Relaxed structures from a DFT study of interstitial W in ZrSiO4 (I41/amd)

They can include metastable forms and reference structures, such as a clean host or a free molecule. Learned potentials proposed many of the starting structures, and made any amorphous part.

A periodic cell (O64Si16WZr16, charge +1, net moment 1 μB), relaxed in HSE06:
97
Lattice="6.6226 -6.6226 5.988 6.6226 6.6226 5.988 -6.6226 -6.6226 5.988" pbc="T T T"
W 1.647 0.119 1.492
O -1.266 -1.762 2.685
O 1.188 -1.6 2.677
Si -0.056 -1.658 3.75
Zr 3.359 1.637 3.722
O 3.32 -2.893 4.195
O 3.353 -0.45 4.161
O 0.041 -2.871 4.813
O -0.058 -0.418 4.798
Zr 0.038 -4.978 5.202
Si 3.312 -1.659 5.25
O -2.047 -4.823 5.527
O 4.49 -4.966 5.632
O 2.076 1.619 5.588
O 4.51 1.65 5.64
O 2.085 -4.986 5.66
O -4.523 -5.063 5.905
O 4.524 -1.655 6.326
O 2.086 -1.644 6.311
Si 3.295 -4.976 6.74
Si -3.097 -4.877 6.714
Zr -0.008 -1.668 6.735
Zr 6.617 -1.651 6.73
Si 3.275 1.638 6.693
Zr 6.516 4.901 6.672
O -0.01 -6.184 7.138
O 6.491 -3.742 7.123
O 6.627 0.412 7.141
O 6.658 2.831 7.12
O -0.008 -3.756 7.155
O 6.176 -6.191 7.284
O -2.881 -6.191 7.678
O 3.306 -6.184 7.824
O 3.304 -3.756 7.807
O -3.195 -3.742 7.84
O 3.288 0.432 7.785
O 3.259 2.848 7.779
Zr 3.291 -8.284 8.221
Si 0 -4.977 8.222
Si 6.393 -4.877 8.248
Zr 3.303 -1.668 8.227
Si 6.637 1.632 8.204
Zr -3.22 -8.345 8.29
O -1.228 -1.655 8.636
O 7.822 -1.686 8.638
O -1.156 -8.32 8.658
O 1.243 -8.273 8.654
O 5.391 -1.686 8.668
O 1.21 -1.644 8.651
O 7.819 -5.063 9.057
O 5.406 1.647 9.245
O -1.194 -4.967 9.33
O 1.211 -4.986 9.302
O 7.833 1.631 9.304
O 5.344 -4.822 9.435
Zr 3.344 1.653 9.649
Si 0.043 -8.304 9.74
Si -0.016 -1.66 9.712
Si 6.618 -1.68 9.731
Zr 9.924 1.635 9.734
Zr 3.257 -4.978 9.76
O 3.242 -9.529 10.149
O 3.255 -2.871 10.149
O 9.882 -2.9 10.141
O 9.907 -0.462 10.142
O 3.316 -7.077 10.154
O 3.354 -0.417 10.164
O 0.037 -9.524 10.809
O 0.011 -7.085 10.808
O -0.025 -2.894 10.767
O 6.677 -2.906 10.801
O 6.603 -0.455 10.796
O -0.058 -0.45 10.801
Zr -0.062 -11.608 11.24
Si 3.301 -8.303 11.218
Zr -0.005 -4.989 11.216
Si 3.351 -1.658 11.212
Si 9.876 -1.681 11.21
Zr 6.574 -4.97 11.302
O 2.085 -4.992 11.646
O 4.512 -4.975 11.705
O 2.097 -8.308 12.311
O 4.528 -8.308 12.282
O 4.561 -1.762 12.276
O 8.676 -1.65 12.295
O 11.074 -1.697 12.293
O 2.109 -1.6 12.285
Si 3.281 -4.991 12.746
Zr 6.627 -1.661 12.73
O 6.631 -6.191 13.165
O 6.659 -3.775 13.171
O 3.291 -6.211 13.809
O 3.261 -3.791 13.83
Zr 3.302 -8.274 14.219
Si 6.644 -4.985 14.257
O 5.409 -4.973 15.31
O 7.843 -5.004 15.362

A periodic cell (O64Si16WZr16), relaxed in HSE06:
97
Lattice="6.6226 -6.6226 5.988 6.6226 6.6226 5.988 -6.6226 -6.6226 5.988" pbc="T T T"
O -1.266 -1.766 2.698
O 1.186 -1.576 2.688
Zr 3.342 1.638 3.726
Si -0.05 -1.655 3.753
O 3.294 -2.885 4.179
O 3.338 -0.438 4.157
O 0.044 -2.87 4.819
O -0.064 -0.42 4.806
Zr 0.051 -4.981 5.202
Si 3.303 -1.655 5.235
O 4.502 -4.959 5.632
O -2.012 -4.834 5.561
O 2.078 1.621 5.609
O 4.511 1.648 5.646
O 2.095 -4.99 5.662
O -4.448 -4.959 5.788
O 4.515 -1.655 6.314
O 2.083 -1.638 6.307
Si 3.311 -4.977 6.736
Si -3.105 -4.862 6.719
Zr -0.01 -1.672 6.734
Zr 6.612 -1.665 6.716
Si 3.282 1.64 6.706
Zr 6.544 4.917 6.686
O -0.005 -6.193 7.143
O 6.488 -3.729 7.144
O 6.625 0.405 7.143
O 6.665 2.825 7.126
O 0.009 -3.762 7.159
O 6.144 -6.197 7.314
W -4.994 -6.436 7.428
O -2.9 -6.179 7.696
O 3.304 -6.182 7.825
O 3.304 -3.754 7.802
O -3.195 -3.729 7.849
O 3.296 0.43 7.789
O 3.26 2.851 7.789
Zr -3.265 -8.331 8.248
Zr 3.295 -8.285 8.221
Si 0.001 -4.985 8.225
Zr 3.303 -1.664 8.218
Si 6.64 1.627 8.209
Si 6.422 -4.874 8.261
O -1.231 -1.689 8.62
O 7.821 -1.687 8.643
O -1.177 -8.33 8.654
O 1.231 -8.287 8.657
O 1.207 -1.654 8.653
O 5.389 -1.679 8.664
O 7.802 -5.013 9.142
O -1.198 -4.972 9.327
O 1.212 -4.996 9.304
O 5.411 1.646 9.257
O 7.843 1.624 9.304
O 5.342 -4.824 9.431
Si 0.024 -8.328 9.741
Si -0.028 -1.69 9.707
Si 6.614 -1.678 9.73
Zr 9.954 1.645 9.738
Zr 3.336 1.658 9.679
Zr 3.263 -4.975 9.754
O 3.257 -9.514 10.144
O 3.272 -2.871 10.132
O 9.91 -0.462 10.144
O 3.311 -7.071 10.155
O 9.885 -2.898 10.152
O 3.357 -0.419 10.151
O 0.041 -9.536 10.819
O -0.001 -7.094 10.801
O -0.02 -2.92 10.761
O 6.66 -2.897 10.809
O -0.117 -0.479 10.773
O 6.603 -0.454 10.796
Si 3.299 -8.296 11.219
Zr -0.009 -4.992 11.22
Si 3.343 -1.656 11.197
Si 9.882 -1.677 11.22
Zr 0.008 -11.685 11.304
Zr 6.586 -4.972 11.288
O 2.088 -4.994 11.643
O 4.515 -4.974 11.698
O 2.094 -1.61 12.241
O 2.097 -8.299 12.313
O 4.526 -8.305 12.28
O 4.548 -1.744 12.27
O 11.073 -1.694 12.307
O 8.672 -1.65 12.297
Si 3.286 -4.99 12.741
Zr 6.619 -1.67 12.737
O 6.63 -6.2 13.159
O 6.66 -3.782 13.172
O 3.296 -6.211 13.804
O 3.263 -3.787 13.818
Zr 3.298 -8.269 14.227
Si 6.639 -4.997 14.259
O 5.4 -4.993 15.295
O 7.851 -5.032 15.345

A periodic cell (O64Si16WZr16, charge -1, net moment 1 μB), relaxed in HSE06:
97
Lattice="6.6226 -6.6226 5.988 6.6226 6.6226 5.988 -6.6226 -6.6226 5.988" pbc="T T T"
W 1.702 0.18 1.625
O -1.192 -1.68 2.639
O 1.239 -1.783 2.723
Zr 3.371 1.578 3.641
Si -0.017 -1.7 3.753
O 3.364 -2.914 4.239
O 3.321 -0.482 4.25
O -0.036 -2.889 4.85
O -0.014 -0.447 4.788
Zr -0.058 -4.992 5.253
Si 3.316 -1.696 5.305
O -2.153 -4.994 5.621
O 2.058 1.613 5.617
O 4.52 1.635 5.65
O 2.066 -4.975 5.684
O 4.507 -4.959 5.659
O 2.077 -1.696 6.346
O 4.525 -1.65 6.379
Si -3.513 -4.898 6.582
Si 3.3 -4.949 6.741
Zr -0.012 -1.678 6.749
Zr 6.626 -1.636 6.727
Si 3.277 1.638 6.69
Zr 6.564 4.924 6.709
O 6.619 2.837 7.145
O 0.008 -6.205 7.18
O -0.028 -3.767 7.166
O 6.506 -3.696 7.164
O 6.626 0.423 7.169
O 6.215 -6.172 7.281
O 3.306 -6.158 7.83
O -3.26 -3.76 7.781
O 3.3 -3.733 7.832
O 3.292 0.431 7.777
O 3.282 2.872 7.755
O -2.827 -6.29 7.957
Zr 3.344 -8.241 8.207
Si -0.007 -4.979 8.239
Si 6.397 -4.861 8.25
Si 6.64 1.642 8.242
Zr 3.303 -1.63 8.271
Zr -3.179 -8.343 8.355
O 7.826 -1.677 8.634
O -1.108 -8.348 8.662
O 1.289 -8.301 8.69
O -1.221 -1.663 8.67
O 5.391 -1.659 8.704
O 1.202 -1.645 8.659
O 7.76 -5.043 9.161
O 1.215 -4.97 9.31
O 7.839 1.644 9.329
O 5.417 1.653 9.299
O -1.168 -4.91 9.367
O 5.323 -4.817 9.419
Si -0.003 -1.651 9.741
Si 6.633 -1.673 9.741
Zr 3.315 1.752 9.663
Si 0.071 -8.306 9.758
Zr 3.249 -4.93 9.778
Zr 9.951 1.618 9.769
O 3.517 -9.367 10.029
O 9.906 -2.912 10.125
O 9.908 -0.476 10.146
O 3.317 -6.99 10.177
O 3.246 -2.825 10.2
O 3.297 -0.388 10.17
O -0.019 -9.494 10.84
O 0.02 -7.062 10.804
O 0.02 -2.879 10.803
O 6.686 -2.903 10.802
O 0 -0.45 10.835
O 6.635 -0.46 10.818
Si 3.343 -8.25 11.201
Zr -0.017 -4.969 11.241
Si 9.9 -1.702 11.202
Zr 0.133 -11.612 11.31
O 2.174 -10.938 11.306
Zr 6.594 -4.985 11.277
Si 3.347 -1.591 11.255
O 2.079 -4.952 11.68
O 4.512 -4.969 11.699
O 2.107 -8.283 12.261
O 4.536 -8.267 12.305
O 4.585 -1.716 12.283
O 8.701 -1.665 12.295
O 11.111 -1.691 12.277
O 2.138 -1.562 12.375
Zr 6.643 -1.678 12.741
Si 3.295 -4.994 12.764
O 6.578 -6.21 13.126
O 6.63 -3.787 13.152
O 3.279 -6.231 13.806
O 3.316 -3.799 13.849
Zr 3.308 -8.325 14.21
Si 6.594 -5.011 14.232
O 7.832 -5.062 15.255
O 5.389 -5.012 15.3

A periodic cell (O64Si16WZr16, charge -2), relaxed in HSE06:
97
Lattice="6.6226 -6.6226 5.988 6.6226 6.6226 5.988 -6.6226 -6.6226 5.988" pbc="T T T"
O 0.498 0.292 1.027
O -1.16 -1.631 2.622
O 1.289 -1.719 2.701
Si 0.048 -1.6 3.729
Zr 3.261 1.619 3.735
O 3.378 -2.905 4.17
O 3.342 -0.468 4.159
O -0.033 -2.837 4.79
O -0.001 -0.406 4.825
Zr -0.037 -4.938 5.209
Si 3.335 -1.679 5.237
O -4.467 -4.933 5.613
O 2.032 -4.844 5.555
O 4.544 1.629 5.645
O -2.078 -4.981 5.675
O 2.124 1.642 5.686
O 4.458 -5.026 5.753
O 4.528 -1.692 6.341
O 2.091 -1.649 6.269
Zr 6.752 4.886 6.641
Si -3.306 -4.994 6.738
Si 3.133 -4.866 6.713
Zr 0.01 -1.645 6.711
Si 3.353 1.631 6.739
Zr 6.634 -1.717 6.76
O 0.008 -6.171 7.15
O 6.627 2.812 7.127
O 0.008 -3.75 7.151
O 6.736 -3.747 7.208
O 6.589 0.374 7.173
W 5.011 -6.441 7.417
O 2.899 -6.185 7.679
O -3.289 -6.221 7.795
O -3.325 -3.783 7.813
O 3.164 -3.677 7.775
O 3.335 0.412 7.813
O 3.338 2.827 7.832
Zr -3.279 -8.316 8.219
Si 0.012 -4.966 8.247
Si 6.619 1.615 8.205
Zr 3.29 -8.315 8.272
Zr 3.329 -1.655 8.26
Si 6.4 -4.886 8.402
O -1.22 -1.715 8.634
O 1.224 -1.659 8.602
O -1.22 -8.304 8.673
O 1.189 -8.33 8.683
O 5.44 -1.659 8.708
O 7.869 -1.644 8.672
O -1.237 -4.987 9.285
O 1.212 -4.989 9.327
O 7.843 1.644 9.263
O 5.41 1.658 9.299
O 7.793 -5.005 9.361
Zr 3.577 -5.064 9.549
O 5.53 -4.233 9.672
Si 0.017 -1.711 9.678
Zr 3.308 1.64 9.73
Zr 9.931 1.626 9.692
Si -0.016 -8.342 9.763
Si 6.675 -1.634 9.771
O 3.321 -2.882 10.105
O 9.918 -2.901 10.129
O 3.344 -9.528 10.176
O 3.281 -7.103 10.151
O 3.341 -0.451 10.171
O 9.932 -0.461 10.179
O 0.062 -2.927 10.742
O 0.02 -0.493 10.722
O -0.009 -9.552 10.839
O -0.012 -7.12 10.823
O 6.644 -0.373 10.793
O 6.87 -2.74 10.95
Si 3.315 -8.3 11.234
Zr 0.054 -5.021 11.195
Si 3.396 -1.712 11.203
Si 9.942 -1.705 11.22
Zr 6.645 -4.88 11.294
Zr 0.054 -11.692 11.363
O 4.536 -5.09 11.682
O 2.046 -5.029 11.728
O 11.212 -1.767 12.224
O 2.106 -8.307 12.313
O 4.529 -8.289 12.307
O 2.214 -1.759 12.301
O 4.616 -1.693 12.274
O 8.774 -1.691 12.339
Si 3.302 -5.027 12.712
Zr 6.681 -1.626 12.763
O 6.623 -6.205 13.19
O 6.612 -3.765 13.205
O 3.307 -6.225 13.827
O 3.36 -3.802 13.798
Zr 3.314 -8.313 14.219
Si 6.613 -4.997 14.274
O 5.393 -5.018 15.34
O 7.854 -4.998 15.31

A periodic cell (O64Si16WZr16, charge -3, net moment 1 μB), relaxed in HSE06:
97
Lattice="6.6226 -6.6226 5.988 6.6226 6.6226 5.988 -6.6226 -6.6226 5.988" pbc="T T T"
W 1.645 0.095 1.494
O -1.19 -1.655 2.622
O 1.261 -1.794 2.705
Zr 3.201 1.585 3.617
Si 0.002 -1.638 3.72
O 3.347 -2.938 4.227
O 3.275 -0.502 4.254
O -0.038 -2.861 4.809
O 0.035 -0.435 4.81
Zr -0.094 -4.958 5.254
Si 3.309 -1.716 5.292
O -2.212 -4.991 5.621
O 4.489 -4.963 5.618
O 2.052 -4.975 5.686
O 2.074 1.543 5.721
O 4.542 1.598 5.668
O 2.086 -1.738 6.344
O 4.521 -1.678 6.362
Si -3.632 -4.877 6.564
Zr 6.507 4.864 6.615
Si 3.31 -4.974 6.718
Zr -0.013 -1.662 6.703
Si 3.325 1.598 6.72
Zr 6.616 -1.723 6.751
O 6.249 -6.348 6.947
O -0.051 -3.77 7.143
O 6.575 2.787 7.127
O -0.015 -6.194 7.17
O 6.555 -3.737 7.221
O 6.638 0.373 7.177
O -3.26 -3.737 7.742
O 3.311 -6.194 7.792
O 3.347 -3.77 7.818
O 3.345 0.399 7.812
O 3.309 2.846 7.775
O -2.955 -6.343 8.011
Zr 3.341 -8.268 8.198
Si -0.013 -4.973 8.244
Si 6.627 1.606 8.229
Zr -3.212 -8.38 8.345
Zr 3.309 -1.662 8.258
Si 6.93 -4.873 8.402
O -1.225 -1.679 8.599
O 1.211 -1.74 8.616
O -1.134 -8.349 8.672
O 1.274 -8.328 8.695
O 7.818 -1.664 8.694
O 5.388 -1.636 8.681
O -1.192 -4.964 9.344
O 1.244 -4.975 9.276
O 5.508 -4.988 9.343
O 5.409 1.643 9.302
O 7.834 1.656 9.307
Zr 3.391 -4.957 9.707
O 7.8 -4.237 9.671
Si -0.013 -1.718 9.668
Zr 9.944 1.603 9.746
Zr 3.295 1.729 9.684
Si 0.053 -8.336 9.764
Si 6.588 -1.636 9.764
O 3.523 -9.374 10.017
O 3.303 -7.009 10.149
O 9.995 -2.895 10.106
O 9.892 -0.471 10.147
O 3.332 -2.861 10.154
O 3.259 -0.435 10.152
O -0.051 -2.939 10.734
O 0.022 -0.503 10.705
O -0.075 -9.519 10.845
O 0.027 -7.095 10.803
O 6.616 -0.386 10.801
O 6.395 -2.752 10.934
Si 3.331 -8.258 11.186
Zr -0.026 -5.021 11.205
Si 9.865 -1.712 11.186
Si 3.293 -1.637 11.242
Zr 0.097 -11.663 11.348
O 2.121 -10.863 11.28
Zr 6.624 -4.894 11.266
O 2.084 -4.967 11.642
O 4.509 -4.98 11.648
O 2.101 -8.287 12.256
O 4.53 -8.259 12.27
O 2.035 -1.793 12.259
O 4.485 -1.654 12.34
O 8.644 -1.705 12.255
O 11.052 -1.726 12.277
Si 3.291 -5.017 12.721
Zr 6.578 -1.645 12.752
O 6.574 -6.223 13.138
O 6.609 -3.777 13.175
O 3.279 -6.248 13.773
O 3.343 -3.835 13.823
Zr 3.302 -8.346 14.201
Si 6.594 -5.024 14.231
O 7.845 -5.079 15.23
O 5.376 -5.024 15.281

A periodic cell (O64Si16WZr16, charge -4), relaxed in HSE06:
97
Lattice="6.6226 -6.6226 5.988 6.6226 6.6226 5.988 -6.6226 -6.6226 5.988" pbc="T T T"
W 1.646 0.119 1.49
O -1.198 -1.67 2.628
O 1.255 -1.784 2.695
Zr 3.104 1.534 3.518
Si 0.002 -1.635 3.715
O 3.344 -2.935 4.23
O 3.338 -0.505 4.242
O -0.027 -2.857 4.806
O 0.028 -0.436 4.81
Zr -0.074 -4.958 5.243
Si 3.322 -1.714 5.288
O -2.171 -5.004 5.6
O 4.496 -4.975 5.612
O 2.055 -4.971 5.692
O 2.082 1.528 5.7
O 4.586 1.599 5.738
O 2.091 -1.721 6.336
O 4.523 -1.68 6.369
Si -3.576 -4.913 6.566
Zr 6.516 4.908 6.618
Si 3.322 -4.977 6.714
Zr -0.011 -1.661 6.701
Si 3.322 1.595 6.713
Zr 6.62 -1.728 6.751
O 6.171 -6.327 7.048
O -0.05 -3.77 7.145
O 6.61 2.809 7.126
O -0.002 -6.196 7.169
O 6.659 0.377 7.181
O 6.525 -3.725 7.252
O -3.23 -3.727 7.713
O 3.298 -6.196 7.793
O 3.346 -3.77 7.816
O 3.324 0.396 7.814
O 3.278 2.842 7.774
O -2.877 -6.318 7.91
Zr 3.341 -8.268 8.191
Si -0.024 -4.977 8.248
Si 6.639 1.621 8.22
Zr -3.221 -8.337 8.342
Zr 3.308 -1.661 8.261
Si 6.874 -4.905 8.403
O -1.228 -1.682 8.591
O 1.206 -1.723 8.623
O -1.127 -8.364 8.676
O 1.277 -8.328 8.697
O 7.812 -1.664 8.692
O 5.381 -1.629 8.69
O -1.199 -4.976 9.349
O 1.241 -4.972 9.27
O 5.412 1.654 9.282
O 7.834 1.658 9.316
O 5.467 -5 9.365
Zr 3.371 -4.958 9.717
O 7.744 -4.229 9.662
Si -0.025 -1.715 9.671
Zr 9.962 1.609 9.746
Zr 3.299 1.73 9.681
Si 0.059 -8.349 9.773
Si 6.586 -1.639 9.766
O 3.528 -9.37 10.009
O 9.96 -2.904 10.091
O 9.892 -0.477 10.144
O 3.296 -7.009 10.152
O 3.321 -2.858 10.156
O 3.265 -0.435 10.153
O -0.046 -2.936 10.73
O -0.039 -0.506 10.716
O 0.027 -7.1 10.805
O 6.623 -0.386 10.797
O -0.04 -9.527 10.86
O 6.389 -2.747 10.942
Si 3.332 -8.261 11.185
Zr -0.044 -5.015 11.205
Si 9.86 -1.725 11.177
Si 3.293 -1.636 11.247
O 2.179 -10.857 11.291
Zr 6.621 -4.892 11.268
Zr 0.194 -11.714 11.45
O 2.084 -4.966 11.633
O 4.506 -4.97 11.669
O 2.106 -8.287 12.259
O 4.536 -8.252 12.261
O 2.043 -1.786 12.269
O 4.493 -1.667 12.334
O 8.641 -1.704 12.253
O 11.046 -1.742 12.273
Si 3.278 -5.002 12.73
Zr 6.578 -1.645 12.758
O 6.595 -6.226 13.137
O 6.641 -3.781 13.175
O 3.258 -6.246 13.768
O 3.307 -3.813 13.822
Zr 3.297 -8.351 14.201
Si 6.596 -5.028 14.238
O 5.33 -5.023 15.208
O 7.836 -5.093 15.253

A periodic cell (O64Si16WZr16, charge +4), relaxed in HSE06:
97
Lattice="6.6226 -6.6226 5.988 6.6226 6.6226 5.988 -6.6226 -6.6226 5.988" pbc="T T T"
O 1.167 -1.503 2.537
O -1.26 -1.773 2.697
Si -0.017 -1.619 3.74
Zr 3.383 1.666 3.778
O 3.313 -0.465 4.109
O 3.314 -2.887 4.176
O 0.103 -2.849 4.781
O -0.011 -0.386 4.787
Zr 0.02 -4.961 5.219
Si 3.308 -1.645 5.247
O 4.459 -4.979 5.629
O -2.082 -4.869 5.561
O 2.064 1.631 5.552
O 4.504 1.662 5.649
O 2.062 -4.987 5.678
O -4.566 -5.09 5.889
O 2.097 -1.641 6.323
O 4.535 -1.641 6.303
Si -3.122 -4.862 6.738
Zr 6.638 -1.635 6.749
Si 3.25 1.647 6.688
Zr 6.359 4.702 6.743
Si 3.27 -4.977 6.755
Zr 0.022 -1.657 6.764
W -5.137 -6.571 7.056
O -0.048 -6.168 7.137
O 6.473 -3.725 7.095
O 6.664 2.765 7.147
O 6.224 -6.164 7.25
O -0.03 -3.73 7.169
O 6.614 0.387 7.15
O -3.207 -6.278 7.651
O 3.33 -6.185 7.839
O 3.318 -3.761 7.821
O 3.265 0.444 7.782
O 3.242 2.861 7.774
O -3.167 -3.765 7.874
Si -0.004 -4.962 8.222
Si 6.418 -4.834 8.236
Zr 3.332 -1.668 8.213
Si 6.621 1.569 8.238
Zr -3.133 -8.435 8.321
Zr 3.264 -8.275 8.262
O 1.233 -8.234 8.648
O 7.85 -1.695 8.644
O -1.169 -8.292 8.679
O 7.94 -5.285 8.701
O 5.415 -1.687 8.664
O 1.253 -1.628 8.705
O -1.185 -1.54 8.753
O -1.224 -5.024 9.311
O 1.203 -4.97 9.307
O 5.393 1.645 9.271
O 7.819 1.601 9.323
O 5.427 -4.834 9.454
Zr 3.345 1.658 9.616
Si 0.055 -8.252 9.739
Si 6.642 -1.682 9.733
Zr 9.863 1.604 9.748
Zr 3.264 -4.984 9.754
Si 0.059 -1.617 9.796
O 3.247 -9.537 10.166
O 3.336 -7.084 10.169
O 3.317 -2.886 10.152
O 9.879 -2.899 10.152
O 9.899 -0.457 10.159
O 3.399 -0.409 10.172
O 0.042 -9.482 10.788
O 0.025 -7.062 10.818
O -0.048 -2.89 10.813
O 6.71 -2.919 10.796
O 6.605 -0.459 10.805
O 0.165 -0.447 11.027
Zr -0.182 -11.468 11.135
Si 3.33 -8.308 11.242
Zr 0.002 -5.021 11.208
Si 3.468 -1.669 11.177
Si 9.848 -1.678 11.213
Zr 6.527 -4.96 11.369
O 2.068 -4.991 11.64
O 4.489 -4.974 11.711
O 2.121 -8.326 12.329
O 4.558 -8.309 12.316
O 4.594 -1.778 12.319
O 11.048 -1.698 12.304
O 2.191 -1.569 12.267
O 8.677 -1.638 12.313
Si 3.253 -5.001 12.744
Zr 6.662 -1.637 12.713
O 6.63 -6.18 13.174
O 6.636 -3.752 13.191
O 3.271 -6.199 13.827
O 3.226 -3.777 13.821
Zr 3.337 -8.257 14.236
Si 6.631 -4.974 14.254
O 5.373 -4.962 15.296
O 7.806 -4.992 15.377

A periodic cell (O64Si16WZr16, charge +3, net moment 1 μB), relaxed in HSE06:
97
Lattice="6.6226 -6.6226 5.988 6.6226 6.6226 5.988 -6.6226 -6.6226 5.988" pbc="T T T"
W 1.648 0.097 1.492
O -1.236 -1.75 2.66
O 1.227 -1.554 2.68
Si -0.047 -1.65 3.753
Zr 3.436 1.684 3.785
O 3.334 -0.447 4.133
O 3.344 -2.888 4.189
O 0.048 -2.87 4.8
O -0.044 -0.406 4.795
Zr 0.03 -4.976 5.203
Si 3.31 -1.645 5.248
O -2.081 -4.851 5.526
O 4.472 -4.977 5.63
O 2.081 1.633 5.561
O 2.072 -4.986 5.664
O 4.523 1.668 5.65
O -4.571 -5.202 6.057
O 2.086 -1.647 6.308
O 4.526 -1.636 6.317
Zr 6.438 4.838 6.648
Si 3.278 -4.974 6.746
Si -3.069 -4.88 6.749
Zr -0.006 -1.669 6.74
Zr 6.615 -1.636 6.74
Si 3.266 1.646 6.686
O -0.032 -6.185 7.137
O -0.018 -3.758 7.147
O 6.477 -3.746 7.107
O 6.635 0.423 7.136
O 6.664 2.842 7.127
O 6.241 -6.205 7.219
O -2.945 -6.205 7.743
O 3.328 -6.184 7.825
O 3.314 -3.758 7.815
O 3.277 0.44 7.774
O 3.258 2.857 7.77
O -3.181 -3.746 7.855
Zr 3.283 -8.277 8.238
Si 0.018 -4.974 8.216
Si 6.365 -4.881 8.213
Zr 3.3 -1.669 8.222
Si 6.641 1.63 8.207
Zr -3.142 -8.407 8.313
O 1.246 -8.258 8.649
O 7.82 -1.693 8.637
O -1.23 -1.636 8.645
O -1.145 -8.328 8.666
O 5.388 -1.685 8.664
O 1.21 -1.648 8.654
O 7.867 -5.203 8.905
O 5.409 1.652 9.244
O -1.176 -4.977 9.332
O 1.224 -4.985 9.297
O 7.833 1.637 9.307
O 5.378 -4.851 9.436
Zr 3.367 1.653 9.603
Si 0.064 -8.29 9.744
Si 6.614 -1.685 9.729
Si -0.014 -1.645 9.715
Zr 9.895 1.622 9.735
Zr 3.265 -4.976 9.76
O 9.873 -2.89 10.143
O 9.901 -0.452 10.142
O 3.24 -9.541 10.154
O 3.324 -7.083 10.151
O 3.249 -2.87 10.162
O 3.34 -0.406 10.166
O 0.045 -9.513 10.806
O 0.017 -7.075 10.808
O -0.048 -2.889 10.773
O 6.679 -2.919 10.796
O 6.595 -0.461 10.799
O -0.039 -0.447 10.829
Zr -0.139 -11.561 11.176
Si 3.305 -8.308 11.221
Zr 0.024 -5.001 11.214
Si 9.855 -1.668 11.206
Si 3.343 -1.649 11.209
Zr 6.551 -4.97 11.349
O 2.086 -4.986 11.644
O 4.51 -4.97 11.706
O 2.098 -8.316 12.312
O 4.531 -8.307 12.286
O 4.532 -1.75 12.302
O 11.063 -1.705 12.284
O 2.068 -1.554 12.281
O 8.673 -1.635 12.302
Si 3.278 -4.992 12.743
Zr 6.635 -1.654 12.713
O 6.641 -6.183 13.176
O 6.661 -3.765 13.18
O 3.283 -6.2 13.814
O 3.254 -3.78 13.823
Zr 3.304 -8.258 14.208
Si 6.652 -4.976 14.263
O 5.396 -4.955 15.3
O 7.838 -4.99 15.389

A periodic cell (O64Si16WZr16, charge +6), relaxed in DD-RSH-CAM:
97
Lattice="6.6226 -6.6226 5.988 6.6226 6.6226 5.988 -6.6226 -6.6226 5.988" pbc="T T T"
O 1.22 -1.862 2.588
O -1.215 -1.77 2.645
Si 0.096 -1.855 3.69
Zr 3.373 1.539 3.852
O 3.279 -2.912 4.175
O 3.262 -0.508 4.162
O -0.172 -0.292 4.222
O 0.046 -2.827 4.912
Si 3.271 -1.711 5.24
Zr 0.014 -5.013 5.252
O -4.553 -5.145 5.617
O 2.134 -5.058 5.698
O -2.116 -4.912 5.702
O 4.585 -4.891 5.667
O 4.514 1.544 5.686
O 2.098 1.561 5.684
O 4.489 -1.717 6.302
O 2.064 -1.648 6.314
Zr 6.546 -1.616 6.572
Zr 6.684 4.75 6.623
Si -3.362 -5.068 6.689
Si 3.363 -4.904 6.703
Si 3.3 1.527 6.751
Zr 0.049 -1.764 6.863
O 6.869 -3.702 7.034
O -0.024 -6.205 7.132
O 6.567 2.764 7.137
O 0.02 -3.801 7.198
O 6.658 0.366 7.192
O 6.403 -6.344 7.33
O -3.741 -3.742 7.682
O 3.673 -6.228 7.761
O 3.33 0.366 7.841
O 3.291 2.745 7.814
O -3.311 -6.149 7.866
O 3.229 -3.811 7.866
Zr 3.141 -8.556 8.127
Zr -3.29 -8.31 8.232
Si -0.034 -5.028 8.238
Si 7.922 -3.671 8.208
Zr 3.328 -1.661 8.232
Si 6.624 1.586 8.26
O -1.22 -8.299 8.608
O 1.197 -8.24 8.617
O 5.434 -1.683 8.6
W 5.331 -6.386 8.684
O 7.838 -2.071 8.704
O -1.167 -1.684 8.669
O 1.231 -1.67 8.683
O 1.17 -5.088 9.33
O -1.241 -4.968 9.306
O 7.833 1.65 9.333
O 5.423 1.653 9.344
O 5.27 -4.793 9.364
O 7.89 -4.715 9.389
Si -0.029 -8.292 9.675
Si 6.538 -1.692 9.746
Zr 3.323 1.603 9.748
Zr 9.938 1.659 9.742
Si 0.035 -1.671 9.762
Zr 3.086 -4.765 9.909
O 3.624 -7.019 10.035
O 3.268 -9.459 10.124
O 10.002 -2.923 10.078
O 9.949 -0.495 10.126
O 3.375 -0.435 10.142
O 3.287 -2.809 10.183
O -0.004 -9.499 10.729
O 6.673 -0.459 10.747
O -0.067 -7.088 10.762
O 0.053 -2.935 10.78
O 6.501 -2.86 10.852
O -0.007 -0.497 10.861
Zr 0.019 -11.575 11.119
Si 3.385 -8.235 11.189
Zr -0.051 -5.033 11.248
Si 9.958 -1.735 11.18
Si 3.322 -1.591 11.248
Zr 6.649 -4.852 11.31
O 2.065 -4.943 11.71
O 4.493 -4.938 11.671
O 2.155 -8.123 12.244
O 4.584 -8.277 12.298
O 8.719 -1.753 12.254
O 11.133 -1.777 12.301
O 2.107 -1.625 12.3
O 4.519 -1.616 12.315
Zr 6.58 -1.647 12.711
Si 3.316 -4.941 12.765
O 6.614 -6.216 13.051
O 6.656 -3.788 13.145
O 3.31 -6.157 13.83
O 3.322 -3.751 13.832
Zr 3.462 -8.139 14.196
Si 6.626 -5.038 14.186
O 5.426 -5.038 15.27
O 7.832 -5.025 15.265
